Computed properties of Ti3Al3TaMn2 (Cm)

Ti3Al3TaMn2 was modelled from Ti6TaMn2 (C2/m) by replacing 50% of the Ti by Al in an ordered pattern.

How was it computed?
VASP relaxed the cell in r2SCAN, with PBE PAW potentials (Al, Ti_sv, Mn_pv, Ta_pv), a 500 eV cutoff, Gaussian smearing of 0.1 eV. A copy was also relaxed with PBEsol (VASP) and the machine-learned potential SevenNet-0.

Computing times, on virtual CPUs of a shared Intel Xeon server
Method | k-points | One run
r2SCAN (VASP) | 12×12×4 | not given
r2SCAN (GPAW) | 12×12×4 | 13 min on 8 CPUs
PBEsol (VASP) | 12×12×4 | not given
SCAN+rVV10 (VASP) | 12×12×4 | not given
SevenNet-0 | n/a | under 1 s on 1 CPU
One run is the wall time to compute the 9-atom cell from scratch, at fixed geometry with those k-points, plus any analysis of its bands, orbitals and charges, which differs between methods.

The properties listed below are for a state with no moment on Mn. The formation energy's elemental references include antiferromagnetic fcc Mn. The density of states is a broadened average over interpolated bands, and can be 20% or more from the value at the Fermi level itself.

Where are the atoms?
{"space_group": "Cm (No. 8)", "abc_angstrom": [9.744, 3.059, 9.547], "angles": [90, 110.33, 90], "sites": [["Al", "2a", 0.976, 0, 0.6777], ["Al", "2a", 0.0226, 0, 0.323], ["Ti", "2a", 0.6787, 0, 0.8785], ["Al", "2a", 0.3215, 0, 0.1197], ["Ti", "2a", 0.6731, 0, 0.5719], ["Ti", "2a", 0.3284, 0, 0.4274], ["Mn", "2a", 0.6702, 0, 0.2185], ["Mn", "2a", 0.3275, 0, 0.7836], ["Ta", "2a", 0.002, 0, 0.9994]]}

What does the calculation predict?
Method | Formation energy (eV/atom) | Volume per atom (Å³) | Bulk modulus (GPa) | Density of states within 0.4 eV of E_F (states/eV per atom)
r2SCAN | −0.224 | 14.82 | n/a | 0.64
PBEsol | −0.283 | 14.55 | n/a | 0.72
SevenNet-0 | −0.308 | 15.03 | 133 | n/a

It has no band gap in r2SCAN, and the states at the Fermi level are mainly Ti d and Mn d.

What is known of its stability?
At 0 K, SevenNet-0 finds no imaginary vibration in a supercell of 36 atoms. Its r2SCAN energy of mixing from Ti6TaMn2 and Al6TaMn2 in the C2/m structure is −164 meV/atom.